Crystal record: Mg2CdZnSe4 (C2/m)

Mg2CdZnSe4 was built from Mg2CdZnO4 (C2/m; itself made from ZnO by substitution) by replacing O by Se.

Method
We optimised the atoms and lattice with plane-wave PBEsol in VASP, keeping the symmetry. We then ran the hybrid HSE06@PBE (GPAW) on the result. For comparison we relaxed it with the machine-learned potential SevenNet-l3i5.

Computing times, on virtual CPUs of a shared server
Method | k-points | One run
PBEsol (VASP) | 7×7×4 | not given
HSE06@PBE (GPAW) | 4×4×2 | 5.4 min on 4 CPUs
SevenNet-l3i5 | n/a | under 1 s on 1 CPU
One run is the wall time to compute the 8-atom cell from scratch, at fixed geometry with those k-points, plus any analysis of its bands, orbitals and charges, which differs between methods.

A machine-learned potential finds that this structure, once disturbed, distorts and gains at least 26 meV per atom.

Structure
The crystal is monoclinic (C2/m). Its primitive cell in extended XYZ format, in Å:
8
Lattice="6.3907 -1.9324 -0.0189 6.3907 1.9324 -0.0189 -1.1815 0 6.6041" pbc="T T T"
Se 1.101 0 2.537
Se 7.006 0 5.665
Se 4.594 0 0.901
Se 10.499 0 4.029
Mg 2.377 0 4.95
Mg 9.223 0 1.616
Zn 5.8 0 3.283
Cd 0 0 0

Mg has 6 Se at 2.72 to 2.76 Å; Zn has 6 Se at 2.67 to 2.68 Å; Cd has 6 Se at 2.77 to 2.79 Å.

Stability
At 0 K, PBEsol finds no imaginary vibration at the zone centre, though SevenNet-l3i5 finds a vibration that is very soft or unstable.

Properties
Property | Method and value
Band gap (eV) | PBEsol gives 0.43, HSE06@PBE gives 1.28
Formation energy (eV/atom) | PBEsol gives −0.822, SevenNet-l3i5 gives −0.803
Volume per atom (Å³) | PBEsol gives 20.38, SevenNet-l3i5 gives 21.32
Bulk modulus (GPa) | PBEsol gives 70, SevenNet-l3i5 gives 65
Shear modulus (GPa) | PBEsol gives 36, SevenNet-l3i5 gives 17
Debye temperature from elasticity (K) | PBEsol gives 309, SevenNet-l3i5 gives 216

In PBEsol the valence edge is mainly Se p; the conduction edge is mainly Cd s, Zn s and Mg s.